Trigonal SrMg2PBi from first principles

SrMg2PBi was built from CaMg2SbBi (P3m1; itself made from CaMg2Bi2 by substitution) by replacing Sb by P, then replacing Ca by Sr.

Method
Structure relaxed by PBEsol in the program VASP. Also run on that structure: G0W0@PBE (ABINIT). Relaxed separately: the machine-learned potential SevenNet-0.

Computing times, on virtual CPUs of a shared server
Method | k-points | One run
PBEsol (VASP) | 7×7×4 | not given
LAK (VASP) | 7×7×4 | not given
HSE06@PBE (GPAW) | 4×4×2 | 65 s on 2 CPUs
G0W0@PBE (ABINIT) | 3×3×2 | not given
SevenNet-0 | n/a | under 1 s on 1 CPU
One run is the wall time to compute the 5-atom cell from scratch, at fixed geometry with those k-points, plus any analysis of its bands, orbitals and charges, which differs between methods.

The G0W0@PBE gap is rough, as its k-mesh is coarse. Spin-orbit coupling is left out of the properties listed below, though the crystal holds Bi. The formation energy's elemental references include orthorhombic P.

Properties
Property | PBEsol | G0W0@PBE | SevenNet-0
Band gap (eV) | 0.55 | 1.13 | n/a
Formation energy (eV/atom) | −0.738 | n/a | −0.729
Volume per atom (Å³) | 26.86 | n/a | 27.77
Bulk modulus (GPa) | 45 | n/a | 34
Harmonic-mean hole mass (m_e) | 0.18 | n/a | n/a

In PBEsol the gap is direct; the valence edge is mainly Bi p; the conduction edge is mainly P s and Mg s.

Stability
At 0 K, PBEsol finds no imaginary vibration at the zone centre.

Structure
The crystal is trigonal (P3m1). Its primitive cell in JSON:
{"lattice_angstrom": [[0.0, -3.9245, 2.2658], [0.0, 3.9245, 2.2658], [-7.5513, 0.0, 0.0]], "species": ["Mg", "Mg", "Sr", "P", "Bi"], "fractional": [[0.6667, 0.3333, 0.3926], [0.3333, 0.6667, 0.642], [0.0, 0.0, 0.9775], [0.6667, 0.3333, 0.7383], [0.3333, 0.6667, 0.2496]]}